Relaxed structures: PtO2

Biaxial strain was applied to a sheet of PtO2 in its plane. Positive strain is tensile. Only the atoms relaxed in the strained cells.

A sheet of PtO2, -1.6% biaxial strain in its plane, relaxed in PBEsol (VASP):
3
Lattice="3.0686 0 0 -1.5343 2.6575 0 0 0 14.8812" pbc="T T F"
O 1.534 0.886 6.471
Pt 0 1.772 7.44
O 0 0 8.409

A sheet of PtO2, -0.8% biaxial strain in its plane, relaxed in PBEsol (VASP):
3
Lattice="3.0936 0 0 -1.5468 2.6791 0 0 0 14.8812" pbc="T T F"
O 1.547 0.893 6.489
Pt 0 1.786 7.44
O 0 0 8.392

A sheet of PtO2, +0.8% biaxial strain in its plane, relaxed in PBEsol (VASP):
3
Lattice="3.1435 0 0 -1.5717 2.7223 0 0 0 14.8812" pbc="T T F"
O 1.572 0.907 6.522
Pt 0 1.815 7.44
O 0 0 8.359

A sheet of PtO2, +1.6% biaxial strain in its plane, relaxed in PBEsol (VASP):
3
Lattice="3.1684 0 0 -1.5842 2.7439 0 0 0 14.8812" pbc="T T F"
O 1.584 0.915 6.538
Pt 0 1.829 7.44
O 0 0 8.343
